Relaxed structures: Ba3In2Bi4

The outermost plane of In on both faces of a (010) film of Ba3In2Bi4 was replaced by Al, Ga or Tl. The film has 27 atoms in its cell. They relaxed, at the in-plane lattice that an earlier step gave it.

A (010) film of Ba3In2Bi4, about 7 Å thick (on the ordered crystal's own axes), relaxed in PBEsol:
27
Lattice="16.8898 0.0016 0 -1.2825 8.0587 0 0 0 17.9236" pbc="T T F"
In 2.492 1.838 6.257
In 13.116 6.223 6.257
Bi 11.268 3.854 6.431
Bi 4.339 4.207 6.431
Ba 7.804 4.03 6.637
Bi -0.367 2.59 6.703
Bi 15.974 5.47 6.703
Ba 11.177 0.276 6.765
Ba 4.43 7.785 6.765
Ba 0 0 8.962
Bi 3.286 0.485 8.962
Bi 7.793 1.529 8.962
In 5.143 2.944 8.962
Ba 13.859 3.446 8.962
Ba 1.748 4.614 8.962
In 10.464 5.117 8.962
Bi 7.814 6.531 8.962
Bi 12.321 7.575 8.962
Ba 11.177 0.276 11.159
Bi -0.367 2.59 11.221
Bi 15.974 5.47 11.221
Ba 4.43 7.785 11.159
Ba 7.804 4.03 11.287
Bi 11.268 3.854 11.492
Bi 4.339 4.207 11.492
In 2.492 1.838 11.667
In 13.116 6.223 11.667

A (010) film of Ba3In2Bi4, about 7 Å thick (on the ordered crystal's own axes), relaxed in r2SCAN:
27
Lattice="16.8898 0.0016 0 -1.2825 8.0587 0 0 0 17.9236" pbc="T T F"
In 2.44 1.86 6.214
In 13.168 6.2 6.214
Bi 11.31 3.834 6.394
Bi 4.297 4.226 6.394
Bi 16.458 2.553 6.456
Bi -0.851 5.507 6.456
Ba 7.804 4.03 6.587
Ba 11.247 0.243 6.707
Ba 4.36 7.817 6.707
Ba 0 0 8.962
Bi 3.252 0.568 8.962
Bi 7.74 1.546 8.962
In 5.122 3.012 8.962
Ba 13.989 3.515 8.962
Ba 1.619 4.545 8.962
In 10.485 5.049 8.962
Bi 7.868 6.515 8.962
Bi 12.356 7.493 8.962
Ba 11.247 0.243 11.216
Ba 4.36 7.817 11.216
Ba 7.804 4.03 11.336
Bi 16.458 2.553 11.468
Bi 11.31 3.834 11.529
Bi 4.297 4.226 11.529
Bi -0.851 5.507 11.468
In 2.44 1.86 11.71
In 13.168 6.2 11.71

A (010) film of Ba3In2Bi4, about 7 Å thick (on the ordered crystal's own axes), with Al for the outermost In, relaxed in PBEsol:
27
Lattice="16.8898 0.0016 0 -1.2825 8.0587 0 0 0 18.4103" pbc="T T F"
Bi -0.275 2.543 6.677
Bi 11.346 3.778 6.67
Bi 4.261 4.282 6.67
Bi 15.882 5.517 6.677
Al 2.456 2.14 6.752
Al 13.151 5.92 6.752
Ba 7.804 4.03 6.878
Ba 11.387 0.127 6.981
Ba 4.22 7.933 6.981
Ba 0 0 9.205
Bi 3.158 0.771 9.205
Bi 7.692 1.528 9.205
In 5.129 3.115 9.205
Ba 14.13 3.436 9.205
Ba 1.477 4.624 9.205
In 10.478 4.945 9.205
Bi 7.915 6.532 9.205
Bi 12.45 7.289 9.205
Ba 11.387 0.127 11.429
Ba 4.22 7.933 11.429
Ba 7.804 4.03 11.532
Al 2.456 2.14 11.658
Bi -0.275 2.543 11.733
Bi 11.346 3.778 11.74
Bi 4.261 4.282 11.74
Bi 15.882 5.517 11.733
Al 13.151 5.92 11.658

A (010) film of Ba3In2Bi4, about 7 Å thick (on the ordered crystal's own axes), with Al for the outermost In, relaxed in r2SCAN:
27
Lattice="16.8898 0.0016 0 -1.2825 8.0587 0 0 0 18.4103" pbc="T T F"
Bi -0.295 2.53 6.59
Bi 11.374 3.786 6.629
Bi 4.234 4.274 6.629
Bi 15.902 5.53 6.59
Al 2.43 2.125 6.72
Al 13.177 5.935 6.72
Ba 7.804 4.03 6.836
Ba 11.423 0.121 6.914
Ba 4.184 7.94 6.914
Ba 0 0 9.205
Bi 3.158 0.789 9.205
Bi 7.65 1.541 9.205
In 5.113 3.153 9.205
Ba 14.158 3.429 9.205
Ba 1.449 4.631 9.205
In 10.495 4.907 9.205
Bi 7.958 6.519 9.205
Bi 12.45 7.271 9.205
Ba 11.423 0.121 11.496
Ba 4.184 7.94 11.496
Ba 7.804 4.03 11.575
Al 2.43 2.125 11.691
Al 13.177 5.935 11.691
Bi -0.295 2.53 11.82
Bi 11.374 3.786 11.782
Bi 4.234 4.274 11.782
Bi 15.902 5.53 11.82

A (010) film of Ba3In2Bi4, about 7 Å thick (on the ordered crystal's own axes), with Ga for the outermost In, relaxed in PBEsol:
27
Lattice="16.8898 0.0016 0 -1.2825 8.0587 0 0 0 18.4103" pbc="T T F"
Ga 2.511 2.093 6.636
Ga 13.096 5.967 6.636
Bi 11.313 3.745 6.668
Bi 4.294 4.315 6.668
Bi -0.223 2.607 6.891
Ba 7.804 4.03 6.877
Bi 15.83 5.453 6.891
Ba 11.412 0.07 6.971
Ba 4.195 7.991 6.971
Ba 0 0 9.205
Bi 3.153 0.802 9.205
Bi 7.689 1.529 9.205
In 5.142 3.12 9.205
Ba 13.94 3.375 9.205
Ba 1.668 4.685 9.205
In 10.465 4.94 9.205
Bi 7.918 6.531 9.205
Bi 12.454 7.258 9.205
Ba 11.412 0.07 11.439
Ba 4.195 7.991 11.439
Bi -0.223 2.607 11.519
Ba 7.804 4.03 11.533
Bi 15.83 5.453 11.519
Bi 11.313 3.745 11.742
Bi 4.294 4.315 11.742
Ga 2.511 2.093 11.775
Ga 13.096 5.967 11.775

A (010) film of Ba3In2Bi4, about 7 Å thick (on the ordered crystal's own axes), with Ga for the outermost In, relaxed in r2SCAN:
27
Lattice="16.8898 0.0016 0 -1.2825 8.0587 0 0 0 18.4103" pbc="T T F"
Ga 2.436 2.099 6.644
Bi -0.292 2.554 6.641
Bi 11.365 3.762 6.629
Bi 4.242 4.298 6.629
Bi 15.9 5.506 6.641
Ga 13.171 5.961 6.644
Ba 7.804 4.03 6.837
Ba 11.469 0.07 6.911
Ba 4.138 7.99 6.911
Ba 0 0 9.205
Bi 3.134 0.841 9.205
Bi 7.635 1.539 9.205
In 5.118 3.167 9.205
Ba 14.084 3.466 9.205
Ba 1.523 4.594 9.205
In 10.49 4.893 9.205
Bi 7.972 6.522 9.205
Bi 12.473 7.22 9.205
Ba 11.469 0.07 11.499
Ba 4.138 7.99 11.499
Ba 7.804 4.03 11.573
Ga 2.436 2.099 11.766
Bi -0.292 2.554 11.77
Bi 11.365 3.762 11.782
Bi 4.242 4.298 11.782
Bi 15.9 5.506 11.77
Ga 13.171 5.961 11.766

A (010) film of Ba3In2Bi4, about 7 Å thick (on the ordered crystal's own axes), with Tl for the outermost In, relaxed in PBEsol:
27
Lattice="16.8898 0.0016 0 -1.2825 8.0587 0 0 0 18.4103" pbc="T T F"
Tl 2.45 1.609 6.402
Tl 13.157 6.451 6.402
Bi 11.225 4.009 6.66
Bi 4.383 4.051 6.66
Ba 7.804 4.03 6.841
Ba 10.998 0.444 7.06
Bi 16.431 2.606 7.059
Bi -0.823 5.454 7.059
Ba 4.61 7.617 7.06
Ba 0 0 9.205
Bi 3.392 0.246 9.205
Bi 7.908 1.552 9.205
In 5.144 2.78 9.205
Ba 13.748 3.535 9.205
Ba 1.859 4.525 9.205
In 10.464 5.28 9.205
Bi 7.699 6.508 9.205
Bi 12.215 7.814 9.205
Ba 10.998 0.444 11.35
Bi 16.431 2.606 11.351
Bi -0.823 5.454 11.351
Ba 4.61 7.617 11.35
Ba 7.804 4.03 11.569
Bi 11.225 4.009 11.75
Bi 4.383 4.051 11.75
Tl 2.45 1.609 12.009
Tl 13.157 6.451 12.009

A (010) film of Ba3In2Bi4, about 7 Å thick (on the ordered crystal's own axes), with Tl for the outermost In, relaxed in r2SCAN:
27
Lattice="16.8898 0.0016 0 -1.2825 8.0587 0 0 0 18.4103" pbc="T T F"
Tl 2.429 1.519 6.248
Tl 13.178 6.541 6.248
Bi 4.367 4.008 6.614
Bi 11.24 4.052 6.614
Ba 7.804 4.03 6.759
Bi 16.38 2.596 6.885
Bi -0.772 5.464 6.885
Ba 11.034 0.453 7.012
Ba 4.573 7.608 7.012
Ba 0 0 9.205
Bi 3.388 0.262 9.205
Bi 7.939 1.576 9.205
In 5.139 2.789 9.205
Ba 13.806 3.62 9.205
Ba 1.802 4.441 9.205
In 10.468 5.271 9.205
Bi 7.668 6.484 9.205
Bi 12.219 7.798 9.205
Ba 11.034 0.453 11.398
Ba 4.573 7.608 11.398
Bi 16.38 2.596 11.526
Bi -0.772 5.464 11.526
Ba 7.804 4.03 11.651
Bi 4.367 4.008 11.796
Bi 11.24 4.052 11.796
Tl 2.429 1.519 12.162
Tl 13.178 6.541 12.162
